Relaxed structures: Ga2Al3As5

In Ga2Al3As5, every As atom was replaced by P or Sb. Each began in the structure of Ga2Al3As5, and the atoms and the lattice relaxed within its symmetry.

Ga2Al3As5 (I-4m2), relaxed in r2SCAN (our DFT code):
{"group": "I-4m2", "cell": {"a": 4.016, "c": 28.318}, "sites": [["Al", "2b", 0, 0, 0.5], ["Al", "4e", 0, 0, 0.3001], ["As", "2d", 0, 0.5, 0.75], ["As", "4f", 0, 0.5, 0.1501], ["As", "4f", 0, 0.5, 0.5498], ["Ga", "4e", 0, 0, 0.1]]}

Ga2Al3As5 (I-4m2), relaxed in PBEsol (our DFT code):
{"group": "I-4m2", "cell": {"a": 4.014, "c": 28.276}, "sites": [["Al", "2a", 0, 0, 0], ["Al", "4e", 0, 0, 0.1999], ["As", "2c", 0, 0.5, 0.25], ["As", "4f", 0, 0.5, 0.0499], ["As", "4f", 0, 0.5, 0.6499], ["Ga", "4e", 0, 0, 0.4001]]}

Ga2Al3As5 (I-4m2), relaxed in PBEsol+D3(BJ) (SIESTA):
{"group": "I-4m2", "cell": {"a": 4.007, "c": 28.231}, "sites": [["Al", "2a", 0, 0, 0], ["Al", "4e", 0, 0, 0.1999], ["As", "2c", 0, 0.5, 0.25], ["As", "4f", 0, 0.5, 0.0498], ["As", "4f", 0, 0.5, 0.6501], ["Ga", "4e", 0, 0, 0.4]]}

Ga2Al3P5 (I-4m2), relaxed in r2SCAN (our DFT code):
{"group": "I-4m2", "cell": {"a": 3.87, "c": 27.309}, "sites": [["Al", "2b", 0, 0, 0.5], ["Al", "4e", 0, 0, 0.3002], ["Ga", "4e", 0, 0, 0.0999], ["P", "2d", 0, 0.5, 0.75], ["P", "4f", 0, 0.5, 0.1499], ["P", "4f", 0, 0.5, 0.5499]]}

Ga2Al3P5 (I-4m2), relaxed in PBEsol (our DFT code):
{"group": "I-4m2", "cell": {"a": 3.863, "c": 27.251}, "sites": [["Al", "2a", 0, 0, 0], ["Al", "4e", 0, 0, 0.1998], ["Ga", "4e", 0, 0, 0.4001], ["P", "2c", 0, 0.5, 0.25], ["P", "4f", 0, 0.5, 0.05], ["P", "4f", 0, 0.5, 0.6498]]}

Ga2Al3P5 (I-4m2), relaxed in PBEsol+D3(BJ) (SIESTA):
{"group": "I-4m2", "cell": {"a": 3.853, "c": 27.171}, "sites": [["Al", "2a", 0, 0, 0], ["Al", "4e", 0, 0, 0.1999], ["Ga", "4e", 0, 0, 0.4001], ["P", "2c", 0, 0.5, 0.25], ["P", "4f", 0, 0.5, 0.0499], ["P", "4f", 0, 0.5, 0.6499]]}

Ga2Al3Sb5 (I-4m2), relaxed in r2SCAN (our DFT code):
{"group": "I-4m2", "cell": {"a": 4.361, "c": 30.741}, "sites": [["Al", "2b", 0, 0, 0.5], ["Al", "4e", 0, 0, 0.3003], ["Ga", "4e", 0, 0, 0.0999], ["Sb", "2d", 0, 0.5, 0.75], ["Sb", "4f", 0, 0.5, 0.1496], ["Sb", "4f", 0, 0.5, 0.5501]]}

Ga2Al3Sb5 (I-4m2), relaxed in PBEsol (our DFT code):
{"group": "I-4m2", "cell": {"a": 4.348, "c": 30.611}, "sites": [["Al", "2a", 0, 0, 0], ["Al", "4e", 0, 0, 0.1997], ["Ga", "4e", 0, 0, 0.4001], ["Sb", "2c", 0, 0.5, 0.25], ["Sb", "4f", 0, 0.5, 0.0502], ["Sb", "4f", 0, 0.5, 0.6495]]}

Ga2Al3Sb5 (I-4m2), relaxed in PBEsol+D3(BJ) (SIESTA):
{"group": "I-4m2", "cell": {"a": 4.327, "c": 30.477}, "sites": [["Al", "2a", 0, 0, 0], ["Al", "4e", 0, 0, 0.1997], ["Ga", "4e", 0, 0, 0.4001], ["Sb", "2c", 0, 0.5, 0.25], ["Sb", "4f", 0, 0.5, 0.0501], ["Sb", "4f", 0, 0.5, 0.6496]]}

Ga2Al3P5 (I-4m2), held on the lattice of Ga2Al3As5, relaxed in r2SCAN (our DFT code):
{"group": "I-4m2", "cell": {"a": 4.016, "c": 28.319}, "sites": [["Al", "2a", 0, 0, 0], ["Al", "4e", 0, 0, 0.1999], ["Ga", "4e", 0, 0, 0.4], ["P", "2c", 0, 0.5, 0.25], ["P", "4f", 0, 0.5, 0.0498], ["P", "4f", 0, 0.5, 0.6501]]}

Ga2Al3P5 (I-4m2), held on the lattice of Ga2Al3As5, relaxed in PBEsol (our DFT code):
{"group": "I-4m2", "cell": {"a": 4.014, "c": 28.276}, "sites": [["Al", "2a", 0, 0, 0], ["Al", "4e", 0, 0, 0.1999], ["Ga", "4e", 0, 0, 0.4001], ["P", "2c", 0, 0.5, 0.25], ["P", "4f", 0, 0.5, 0.0499], ["P", "4f", 0, 0.5, 0.65]]}

Ga2Al3P5 (I-4m2), held on the lattice of Ga2Al3As5, relaxed in PBEsol+D3(BJ) (SIESTA):
{"group": "I-4m2", "cell": {"a": 4.007, "c": 28.231}, "sites": [["Al", "2a", 0, 0, 0], ["Al", "4e", 0, 0, 0.1999], ["Ga", "4e", 0, 0, 0.4], ["P", "2c", 0, 0.5, 0.25], ["P", "4f", 0, 0.5, 0.0498], ["P", "4f", 0, 0.5, 0.6501]]}
